Crystal record: WTi3Se7Te (P3m1)

This crystal was built from WMo3Se7Te (P3m1; itself made from MoSe2 by substitution) by replacing Mo by Nb, then replacing Nb by Ti.

Method
VASP relaxed the cell in rev-vdW-DF2, with PBE PAW potentials (Ti_sv, Se, Te, W_sv), a 450 eV cutoff, Gaussian smearing of 0.1 eV.

Computing times, on virtual CPUs of a shared server
Method | k-points | Work | Runs | Total CPU time
rev-vdW-DF2 (VASP) | 11×11×1 | 6 cells of 12 atoms, relaxed | 49 | 40 h
This crystal was computed as one of a series. A total includes any relaxation, mostly from another method's geometry, and further runs for band edges, spin states, other properties or references, whose cells and meshes can differ.

The density of states is a broadened average over interpolated bands, and can be 20% or more from the value at the Fermi level itself.

Structure
data_WTi3Se7Te
_symmetry_space_group_name_H-M 'P3m1'
_symmetry_Int_Tables_number 156
_cell_length_a 3.442
_cell_length_b 3.442
_cell_length_c 25.988
_cell_angle_alpha 90
_cell_angle_beta 90
_cell_angle_gamma 120
loop_
_atom_site_label
_atom_site_fract_x
_atom_site_fract_y
_atom_site_fract_z
Se1 0 0 0.4315
Se2 0.3333 0.6667 0.1857
Se3 0 0 0.3055
Se4 0.3333 0.6667 0.0607
Se5 0 0 0.9403
Se6 0.3333 0.6667 0.6954
Se7 0 0 0.8152
Ti1 0 0 0.123
Ti2 0.3333 0.6667 0.8779
Ti3 0 0 0.6362
Te1 0.3333 0.6667 0.5601
W1 0.3333 0.6667 0.3685

Properties
Method | Formation energy (eV/atom) | Volume per atom (Å³) | Density of states within 0.4 eV of E_F (states/eV per atom)
rev-vdW-DF2 | −0.835 | 22.22 | 0.44

It has no band gap in rev-vdW-DF2. The tight-binding model GFN1-xTB disagrees on the density of states within 0.4 eV of E_F, giving 0.76 states/eV per atom.